Relaxed structures: RbLaTl2Br6

The amount of Se in RbLaTl2Br6 was varied, by putting it in place of one Br atom (2-fold site) in cells of 20 and 10 atoms. In each cell the atoms and the lattice relaxed.

RbLaTl2Br6 (R3), relaxed in PBEsol (VASP):
{"group": "R3", "cell": {"a": 8.165, "c": 20.958}, "sites": [["Br", "9b", 0.0084, 0.627, 0.2283], ["Br", "9b", 0.013, 0.2806, 0.4], ["La", "3a", 0, 0, 0.4907], ["Rb", "3a", 0, 0, 0.0029], ["Tl", "3a", 0, 0, 0.2868], ["Tl", "3a", 0, 0, 0.7985]]}

RbLaTl2Br6 (R3), relaxed in rVV10 (our DFT code) (doubtful: it relaxed to a cell whose proportions differ from the given one's by over 8%):
{"group": "R3", "cell": {"a": 8.371, "c": 19.849}, "sites": [["Br", "9b", 0.0076, 0.6175, 0.2348], ["Br", "9b", 0.0124, 0.2797, 0.3961], ["La", "3a", 0, 0, 0.4925], ["Rb", "3a", 0, 0, 0.0112], ["Tl", "3a", 0, 0, 0.2733], ["Tl", "3a", 0, 0, 0.7943]]}

RbLaTl2Br6 (R3), relaxed in r2SCAN+rVV10 (our DFT code) (doubtful: it relaxed to a cell whose proportions differ from the given one's by over 8%):
{"group": "R3", "cell": {"a": 8.329, "c": 19.839}, "sites": [["Br", "9b", 0.0065, 0.6163, 0.2336], ["Br", "9b", 0.0122, 0.2772, 0.3966], ["La", "3a", 0, 0, 0.493], ["Rb", "3a", 0, 0, 0.0108], ["Tl", "3a", 0, 0, 0.2756], ["Tl", "3a", 0, 0, 0.7938]]}

RbLaTl2Br6 (R3), relaxed in CAM-B3LYP (our DFT code):
{"group": "R3", "cell": {"a": 8.382, "c": 21.821}, "sites": [["Br", "9b", 0.0073, 0.2775, 0.5968], ["Br", "9b", 0.0554, 0.7104, 0.1057], ["La", "3a", 0, 0, 0.5093], ["Rb", "3a", 0, 0, 0.001], ["Tl", "3a", 0, 0, 0.2058], ["Tl", "3a", 0, 0, 0.7124]]}

Se substituting for Br (2-fold site) in RbLaTl2Br6 (R3), 8.33% Se, spin-polarized, relaxed in HSE06 (our DFT code):
20
Lattice="-8.1238 0.0324 -0.0971 4.0897 -7.1722 0.064 4.2413 -2.4335 14.6958" pbc="T T T"
Br -5.076 -4.367 1.534
Br -5.147 -0.43 1.49
Br -1.733 -2.341 1.56
Tl 0.043 -4.79 2.899
La -4.024 -2.366 3.432
Br -2.544 -4.339 5.041
Br 1.594 -2.71 5.041
Br 0.959 -7.206 5.059
Tl 4.086 -7.16 6.287
Rb 0.041 -4.71 7.483
Br -1.708 -7.436 8.602
Br 3.207 -5.112 8.87
Br -1.38 -1.863 8.857
Tl -4.161 -2.457 10.352
La 4.277 -7.231 10.733
Br -2.761 -4.86 12.088
Se 1.752 -2.151 12.161
Br 1.911 -7.462 12.44
Tl 0.343 -4.749 13.662
Rb -3.825 -2.401 14.558

Se substituting for Br (2-fold site) in RbLaTl2Br6 (R3), 8.33% Se, spin-polarized, relaxed in PBEsol (VASP):
20
Lattice="-7.9693 0.0154 -0.0705 3.9979 -6.9404 0.0388 4.1134 -2.3261 14.2587" pbc="T T T"
Br -5.102 -4.199 1.435
Br -5.013 -0.34 1.429
Br -1.725 -2.366 1.462
Tl 0.028 -4.625 2.893
La -3.971 -2.3 3.344
Br -2.492 -4.235 4.949
Br 1.541 -2.611 4.949
Br 0.924 -6.961 4.965
Tl 3.977 -6.918 6.085
Rb 0.038 -4.561 7.373
Br -1.707 -7.302 8.301
Br 3.245 -4.863 8.537
Br -1.469 -1.728 8.522
Tl -4.078 -2.347 10.086
La 4.166 -7.014 10.423
Br -2.682 -4.669 11.743
Se 1.657 -2.187 11.786
Br 1.735 -7.171 12.011
Tl 0.271 -4.524 13.255
Rb -3.83 -2.317 14.153

Se substituting for Br (2-fold site) in RbLaTl2Br6 (R3), 8.33% Se, spin-polarized, relaxed in r2SCAN (our DFT code):
20
Lattice="-8.0824 0.0302 -0.0744 4.0669 -7.096 0.0754 4.1816 -2.4541 14.3991" pbc="T T T"
Br -5.038 -4.378 1.534
Br -5.198 -0.45 1.508
Br -1.714 -2.281 1.59
Tl 0.032 -4.756 2.854
La -4.021 -2.364 3.443
Br -2.476 -4.303 5.032
Br 1.561 -2.765 5.021
Br 0.886 -7.094 5.059
Tl 4.044 -7.095 6.066
Rb 0.022 -4.676 7.483
Br -1.724 -7.469 8.373
Br 3.255 -5.028 8.621
Br -1.488 -1.795 8.58
Tl -4.154 -2.428 10.151
La 4.235 -7.194 10.502
Br -2.696 -4.823 11.842
Se 1.671 -2.236 11.875
Br 1.88 -7.406 12.233
Tl 0.299 -4.732 13.437
Rb -3.861 -2.457 14.221

Se substituting for Br (2-fold site) in RbLaTl2Br6 (R3), 8.33% Se, spin-polarized, relaxed in CAM-B3LYP (our DFT code):
20
Lattice="-8.4411 0.0229 -0.0254 4.2408 -7.2046 0.0251 4.2747 -2.4354 14.6756" pbc="T T T"
Br -1.903 -2.366 1.533
Br -5.383 -0.45 1.535
Br -5.319 -4.454 1.57
Tl 0.037 -4.795 2.841
La -4.196 -2.425 3.442
Br 1.036 -7.296 5
Br -2.656 -4.417 5.001
Br 1.723 -2.705 5.005
Tl 4.24 -7.211 6.346
Rb 0.033 -4.818 7.279
Br -1.912 -7.148 8.814
Br 3.017 -5.218 8.889
Br -1.087 -2.048 8.896
Tl -4.208 -2.316 10.198
La 4.241 -7.19 10.765
Br 1.752 -7.497 12.346
Br -3.148 -4.91 12.32
Se 1.578 -2.061 12.345
Tl 0.093 -4.757 13.666
Rb -4.087 -2.462 14.64

Se substituting for Br (2-fold site) in RbLaTl2Br6 (R3), 16.7% Se, spin-polarized, relaxed in HSE06 (our DFT code):
10
Lattice="3.8905 6.9902 0.0561 -4.0391 7.0774 -0.1105 0.195 -4.7177 7.469" pbc="T T T"
Rb -0.006 0.079 0.122
Br 2.221 4.361 1.379
Br -0.949 6.757 1.508
Br -1.474 2.813 1.613
Tl -0.264 9.321 3.196
La 0.073 4.638 3.394
Br 1.061 6.973 4.922
Se 1.611 2.647 5.019
Br -2.295 4.412 5.1
Tl 0.215 0.078 6.308

Se substituting for Br (2-fold site) in RbLaTl2Br6 (R3), 16.7% Se, spin-polarized, relaxed in PBEsol (VASP):
10
Lattice="3.8349 6.7619 0.0713 -3.9549 6.8306 -0.0738 0.1676 -4.5317 7.2342" pbc="T T T"
Rb -0.011 0.063 0.181
Br 2.187 4.089 1.292
Br -0.81 6.62 1.431
Br -1.543 2.814 1.471
Tl -0.224 9.037 3.178
La 0.082 4.464 3.32
Br 1.09 6.771 4.829
Se 1.56 2.519 4.932
Br -2.309 4.289 4.96
Tl 0.177 0.108 6.167

Se substituting for Br (2-fold site) in RbLaTl2Br6 (R3), 16.7% Se, spin-polarized, relaxed in r2SCAN (our DFT code):
10
Lattice="3.8648 6.9015 0.0339 -4.0423 7.0046 -0.1173 0.1922 -4.6798 7.3616" pbc="T T T"
Rb 0.001 0.063 0.152
Br 2.218 4.24 1.307
Br -0.91 6.717 1.43
Br -1.53 2.807 1.509
Tl -0.283 9.233 3.155
La 0.066 4.566 3.329
Br 1.031 6.911 4.871
Se 1.58 2.594 4.963
Br -2.308 4.339 5.033
Tl 0.186 0.053 6.211

Se substituting for Br (2-fold site) in RbLaTl2Br6 (R3), 16.7% Se, spin-polarized, relaxed in rVV10 (our DFT code):
10
Lattice="3.8366 7.0013 -0.06 -4.0573 7.1321 -0.1665 0.1711 -4.8339 7.051" pbc="T T T"
Rb -0.042 0.093 0.315
Br 2.255 4.297 1.149
Br -1.594 2.93 1.216
Br -0.903 6.794 1.177
Tl -0.295 9.352 2.89
La 0.031 4.617 3.115
Br 0.92 6.986 4.681
Se 1.498 2.615 4.767
Br -2.281 4.25 4.893
Tl 0.178 -0.073 5.755

Se substituting for Br (2-fold site) in RbLaTl2Br6 (R3), 16.7% Se, spin-polarized, relaxed in r2SCAN+rVV10 (our DFT code):
10
Lattice="3.789 6.8554 -0.0353 -4.0483 7.0062 -0.135 0.1752 -4.7132 7.1165" pbc="T T T"
Rb -0.017 0.093 0.282
Br 2.19 4.173 1.179
Br -0.871 6.697 1.242
Br -1.62 2.865 1.321
Tl -0.353 9.193 2.99
La 0.022 4.534 3.168
Br 0.884 6.886 4.733
Se 1.517 2.562 4.787
Br -2.295 4.216 4.91
Tl 0.154 -0.04 5.885

Se substituting for Br (2-fold site) in RbLaTl2Br6 (R3), 16.7% Se, spin-polarized, relaxed in CAM-B3LYP (our DFT code):
10
Lattice="4.2047 7.098 0.004 -4.2962 7.1483 -0.043 0.0755 -4.7701 7.3977" pbc="T T T"
Br 2.25 4.752 1.487
Br -1.246 6.723 1.53
Br -1.154 2.656 1.618
Tl -0.051 9.575 2.901
La -0.035 4.738 3.412
Br -2.533 4.5 4.998
Br 1.015 7.001 4.991
Se 1.551 2.7 5.058
Tl 0.051 0.053 6.365
Rb -4.145 2.325 7.313
